Relaxed structures: CrPt3

In CrPt3, a fraction x of the Pt atoms was replaced by Ni. Every composition used one cell of 8 atoms with 6 of these sites, and the atoms and the lattice relaxed.

Cr2Ni3Pt3 (Fmmm), spin-polarized, relaxed in PBEsol:
{"group": "Fmmm", "cell": {"a": 7.305, "b": 7.428, "c": 7.48}, "sites": [["Cr", "8e", 0.25, 0.25, 0], ["Ni", "4a", 0, 0, 0], ["Ni", "8d", 0.25, 0, 0.25], ["Pt", "4b", 0, 0, 0.5], ["Pt", "8c", 0, 0.25, 0.25]]}

Cr2Ni5Pt (I4/mmm), spin-polarized, relaxed in PBEsol:
{"group": "I4/mmm", "cell": {"a": 5.066, "c": 7.107}, "sites": [["Cr", "4c", 0, 0.5, 0], ["Ni", "2a", 0, 0, 0], ["Ni", "8f", 0.25, 0.25, 0.25], ["Pt", "2b", 0, 0, 0.5]]}
